Relaxed structures: TiBr2I2

Superlattices of TiBr2I2 and TiCl2I2 were built with (001) interfaces. Each has n planes of Br and then n of Cl, and n was varied. Indices refer to the conventional cell of the ordered crystal (Cmmm). Each stands free: its atoms and lattice relaxed, so the two kinds of layer share one in-plane lattice. The two pure crystals are given unstrained, in the same structure.

TiBrClI2 (Cmmm), 1 + 1 superlattice, relaxed in rev-vdW-DF2 (Quantum ESPRESSO):
{"group": "Cmmm", "cell": {"a": 8.352, "b": 9.52, "c": 7.783}, "sites": [["Br", "4h", 0.2107, 0.5, 0.5], ["Cl", "4g", 0.2279, 0.5, 0], ["I", "8n", 0, 0.2119, 0.2491], ["Ti", "2a", 0, 0, 0], ["Ti", "2d", 0, 0, 0.5]]}

TiBrClI2 (Cmmm), 1 + 1 superlattice, relaxed in r2SCAN+D3(BJ) (VASP):
{"group": "Cmmm", "cell": {"a": 8.364, "b": 9.57, "c": 7.807}, "sites": [["Br", "4h", 0.212, 0.5, 0.5], ["Cl", "4g", 0.2295, 0.5, 0], ["I", "8n", 0, 0.2094, 0.2491], ["Ti", "2a", 0, 0, 0], ["Ti", "2d", 0, 0, 0.5]]}

TiBrClI2 (Cmmm), 2 + 2 superlattice, relaxed in HSE06+D3 (VASP):
{"group": "Cmmm", "cell": {"a": 8.537, "b": 9.891, "c": 15.654}, "sites": [["Br", "8o", 0.2196, 0.5, 0.3739], ["Cl", "8o", 0.238, 0.5, 0.1238], ["I", "4i", 0, 0.2028, 0], ["I", "4j", 0, 0.1998, 0.5], ["I", "8n", 0, 0.2013, 0.249], ["Ti", "4k", 0, 0, 0.1241], ["Ti", "4k", 0, 0, 0.374]]}

TiBrClI2 (Cmmm), 2 + 2 superlattice, relaxed in rev-vdW-DF2 (Quantum ESPRESSO):
{"group": "Cmmm", "cell": {"a": 8.354, "b": 9.512, "c": 15.569}, "sites": [["Br", "8o", 0.2105, 0.5, 0.1262], ["Cl", "8o", 0.2282, 0.5, 0.3763], ["I", "4i", 0, 0.2099, 0], ["I", "4j", 0, 0.2142, 0.5], ["I", "8n", 0, 0.212, 0.2515], ["Ti", "4k", 0, 0, 0.1265], ["Ti", "4k", 0, 0, 0.3765]]}

TiBrClI2 (Cmmm), 2 + 2 superlattice, relaxed in r2SCAN+D3(BJ) (VASP):
{"group": "Cmmm", "cell": {"a": 8.367, "b": 9.562, "c": 15.617}, "sites": [["Br", "8o", 0.2119, 0.5, 0.3736], ["Cl", "8o", 0.2298, 0.5, 0.1236], ["I", "4i", 0, 0.2117, 0], ["I", "4j", 0, 0.2075, 0.5], ["I", "8n", 0, 0.2095, 0.2484], ["Ti", "4k", 0, 0, 0.1236], ["Ti", "4k", 0, 0, 0.3736]]}

TiCl2I2 (Cmmm), relaxed in HSE06+D3 (VASP):
{"group": "Cmmm", "cell": {"a": 8.336, "b": 9.674, "c": 3.898}, "sites": [["Cl", "4g", 0.2316, 0.5, 0], ["I", "4j", 0, 0.206, 0.5], ["Ti", "2a", 0, 0, 0]]}

TiCl2I2 (Cmmm), relaxed in rev-vdW-DF2 (Quantum ESPRESSO):
{"group": "Cmmm", "cell": {"a": 8.111, "b": 9.352, "c": 3.885}, "sites": [["Cl", "4g", 0.2204, 0.5, 0], ["I", "4j", 0, 0.2156, 0.5], ["Ti", "2a", 0, 0, 0]]}

TiCl2I2 (Cmmm), relaxed in r2SCAN+D3(BJ) (VASP):
{"group": "Cmmm", "cell": {"a": 8.132, "b": 9.399, "c": 3.894}, "sites": [["Cl", "4g", 0.2222, 0.5, 0], ["I", "4j", 0, 0.2131, 0.5], ["Ti", "2a", 0, 0, 0]]}
